Relaxed structures: La3YO6

One point defect at a time was put into La3YO6: O vacancy (site 4 of 6); O vacancy (site 5 of 6); La vacancy (site 1 of 3). The perfect cell has 30 atoms. Its lattice was held, and the atoms relaxed.

La3YO6 (P3m1), relaxed in PBE (VASP):
{"group": "P3m1", "cell": {"a": 3.877, "c": 12.217}, "sites": [["La", "1b", "1/3", "2/3", 0.8726], ["La", "1c", "2/3", "1/3", 0.1277], ["La", "1c", "2/3", "1/3", 0.6117], ["O", "1a", 0, 0, 0.0075], ["O", "1a", 0, 0, 0.4937], ["O", "1b", "1/3", "2/3", 0.1886], ["O", "1b", "1/3", "2/3", 0.6727], ["O", "1c", "2/3", "1/3", 0.3328], ["O", "1c", "2/3", "1/3", 0.8211], ["Y", "1b", "1/3", "2/3", 0.3715]]}

A neutral O vacancy (site 4 of 6) in La3YO6 (P3m1), 30-atom cell, relaxed in PBE (VASP):
{"group": "P31m", "cell": {"a": 6.716, "c": 12.217}, "sites": [["La", "1a", 0, 0, 0.3935], ["La", "1a", 0, 0, 0.8778], ["La", "2b", "1/3", "2/3", 0.3862], ["La", "2b", "1/3", "2/3", 0.8724], ["La", "3c", 0, 0.6669, 0.1277], ["O", "1a", 0, 0, 0.1757], ["O", "2b", "1/3", "2/3", 0.1796], ["O", "2b", "1/3", "2/3", 0.6705], ["O", "3c", 0, 0.3399, 0.9917], ["O", "3c", 0, 0.3472, 0.5068], ["O", "3c", 0, 0.6717, 0.327], ["O", "3c", 0, 0.6728, 0.8088], ["Y", "3c", 0, 0.6499, 0.6275]]}

A neutral O vacancy (site 5 of 6) in La3YO6 (P3m1), 30-atom cell, relaxed in PBE (VASP):
{"group": "P31m", "cell": {"a": 6.716, "c": 12.217}, "sites": [["La", "1a", 0, 0, 0.1246], ["La", "2b", "1/3", "2/3", 0.1264], ["La", "3c", 0, 0.3342, 0.3869], ["La", "3c", 0, 0.3362, 0.871], ["O", "1a", 0, 0, 0.3282], ["O", "2b", "1/3", "2/3", 0.3262], ["O", "2b", "1/3", "2/3", 0.8106], ["O", "3c", 0, 0.3251, 0.6717], ["O", "3c", 0, 0.333, 0.1787], ["O", "3c", 0, 0.6514, 0.5087], ["O", "3c", 0, 0.6668, 0.9923], ["Y", "1a", 0, 0, 0.6261], ["Y", "2b", "1/3", "2/3", 0.6278]]}

A neutral La vacancy (site 1 of 3) in La3YO6 (P3m1), 30-atom cell, spin-polarized, relaxed in PBE (VASP):
{"group": "P31m", "cell": {"a": 6.716, "c": 12.217}, "sites": [["La", "1a", 0, 0, 0.8876], ["La", "2b", "1/3", "2/3", 0.3883], ["La", "2b", "1/3", "2/3", 0.8751], ["La", "3c", 0, 0.6617, 0.1299], ["O", "1a", 0, 0, 0.1016], ["O", "1a", 0, 0, 0.6527], ["O", "2b", "1/3", "2/3", 0.1827], ["O", "2b", "1/3", "2/3", 0.6767], ["O", "3c", 0, 0.3763, 0.9925], ["O", "3c", 0, 0.3986, 0.5187], ["O", "3c", 0, 0.6514, 0.3221], ["O", "3c", 0, 0.6821, 0.8144], ["Y", "3c", 0, 0.6715, 0.6304]]}
